Relaxed structures: La2Zr2O7

In La2Zr2O7, a fraction x of the Zr atoms was replaced by Hf. Every composition used one cell of 11 atoms with 2 of these sites, and the atoms and the lattice relaxed.

La2Zr2O7 (C2/m), relaxed in TM (VASP):
{"group": "C2/m", "cell": {"a": 7.279, "b": 9.779, "c": 5.625, "beta": 99.11}, "sites": [["La", "4g", 0, 0.3023, 0], ["O", "2c", 0, 0, 0.5], ["O", "4i", 0.0579, 0.5, 0.2759], ["O", "8j", 0.2377, 0.1686, 0.2135], ["Zr", "4i", 0.2437, 0.5, 0.5884]]}

La2Zr2O7 (C2/m), relaxed in r2SCAN+D3(BJ)-ATM (our DFT code):
{"group": "C2/m", "cell": {"a": 7.198, "b": 9.965, "c": 5.635, "beta": 100.19}, "sites": [["La", "4g", 0, 0.3061, 0], ["O", "2c", 0, 0, 0.5], ["O", "4i", 0.0586, 0.5, 0.2794], ["O", "8j", 0.2338, 0.1652, 0.2078], ["Zr", "4i", 0.2461, 0.5, 0.5954]]}

La2HfZrO7 (Cm), relaxed in PBEsol (our DFT code):
{"group": "Cm", "cell": {"a": 7.105, "b": 10.011, "c": 5.61, "beta": 100.57}, "sites": [["Hf", "2a", 0.2554, 0, 0.3999], ["La", "4b", 0.4995, 0.1919, 0], ["O", "2a", 0.0019, 0, 0.4992], ["O", "2a", 0.0559, 0.5, 0.2801], ["O", "2a", 0.4407, 0, 0.7193], ["O", "4b", 0.2316, 0.1642, 0.2047], ["O", "4b", 0.268, 0.3361, 0.7966], ["Zr", "2a", 0.2478, 0.5, 0.5989]]}

La2HfZrO7 (Cm), relaxed in TM (VASP):
{"group": "Cm", "cell": {"a": 7.212, "b": 9.89, "c": 5.61, "beta": 99.69}, "sites": [["Hf", "2a", 0.2577, 0, 0.4064], ["La", "4b", 0.4993, 0.1958, 0], ["O", "2a", 0.0032, 0, 0.4982], ["O", "2a", 0.0549, 0.5, 0.2781], ["O", "2a", 0.4388, 0, 0.7216], ["O", "4b", 0.2355, 0.1667, 0.2124], ["O", "4b", 0.2643, 0.3338, 0.79], ["Zr", "2a", 0.2472, 0.5, 0.5908]]}

La2HfZrO7 (Cm), relaxed in r2SCAN+D3(BJ)-ATM (our DFT code):
{"group": "Cm", "cell": {"a": 7.162, "b": 10.006, "c": 5.622, "beta": 100.41}, "sites": [["Hf", "2a", 0.2551, 0, 0.4024], ["La", "4b", 0.4995, 0.1933, 0], ["O", "2a", 0.0023, 0, 0.499], ["O", "2a", 0.0568, 0.5, 0.2804], ["O", "2a", 0.4392, 0, 0.719], ["O", "4b", 0.2328, 0.1643, 0.208], ["O", "4b", 0.267, 0.3359, 0.7936], ["Zr", "2a", 0.2483, 0.5, 0.596]]}

La2Hf2O7 (C2/m), relaxed in TM (VASP):
{"group": "C2/m", "cell": {"a": 7.15, "b": 9.975, "c": 5.594, "beta": 100.15}, "sites": [["Hf", "4i", 0.2456, 0.5, 0.5952], ["La", "4g", 0, 0.3057, 0], ["O", "2c", 0, 0, 0.5], ["O", "4i", 0.0581, 0.5, 0.2804], ["O", "8j", 0.2339, 0.1647, 0.2096]]}
